Computed properties of Co2ZrTi2Ge4 (C2/m)

Co2ZrTi2Ge4 was derived from Co2Hf3Ge4 (C2/m) by replacing Hf by Ti, then replacing 33.3% of the Ti by Zr in an ordered pattern.

Method
We optimised the atoms and lattice with plane-wave r2SCAN in our DFT code, keeping the symmetry. We then ran the hybrid HSE06 (our DFT code) on the result. For comparison we relaxed it with PBEsol (our DFT code) and the machine-learned potential PET-OMat-S.

Computing times, on virtual CPUs of a shared AMD EPYC server
Method | k-points | One run
r2SCAN (our DFT code) | 9×9×5 | 1.9 min on 1 CPU
r2SCAN (VASP) | 9×9×5 | not given
PBEsol (our DFT code) | 9×9×5 | 63 s on 1 CPU
r2SCAN+rVV10 (our DFT code) | 9×9×5 | 2 min on 4 CPUs
mBEEF (VASP) | 9×9×5 | not given
HSE06 (our DFT code) | 9×9×5 | 2.1 min on 8 CPUs
PET-OMat-S | n/a | under 1 s on 1 CPU
One run is the wall time to compute the 9-atom cell from scratch, at fixed geometry with those k-points, plus any analysis of its bands, orbitals and charges, which differs between methods.

The properties listed below are for a state with no moment on Co. HSE06 tends to make a metal's bands too wide and its moments too large, so a GGA is often nearer to measurement. The density of states is a broadened average over interpolated bands, and can be 20% or more from the value at the Fermi level itself.

Structure
The crystal is monoclinic (C2/m). Its primitive cell in extended XYZ format, in Å:
9
Lattice="5.0198 -1.939 -0.0456 5.0198 1.939 -0.0456 -2.6275 0 6.9862" pbc="T T T"
Co 1.455 0 4.364
Co 5.957 0 2.531
Ge -0.259 0 2.765
Ge 7.671 0 4.13
Ge 0.472 0 6.423
Ge 6.94 0 0.472
Zr 0 0 0
Ti 2.916 0 2.165
Ti 4.496 0 4.73

Stability
At 0 K, PET-OMat-S finds no imaginary vibration in a supercell of 72 atoms. Its r2SCAN energy of mixing from Co2Ti3Ge4 and Co2Zr3Ge4 in the C2/m structure is −26 meV/atom.

Properties
Method | Formation energy (eV/atom) | Volume per atom (Å³) | Bulk modulus (GPa) | Density of states within 0.4 eV of E_F (states/eV per atom)
r2SCAN | −0.519 | 15.06 | n/a | 0.62
HSE06 | n/a | n/a | n/a | 0.43
PBEsol | −0.624 | 14.79 | n/a | 0.67
PET-OMat-S | −0.546 | 15.34 | 137 | n/a

It has no band gap in r2SCAN, and the states at the Fermi level are mainly Ti d and Co d. It has none in HSE06 either.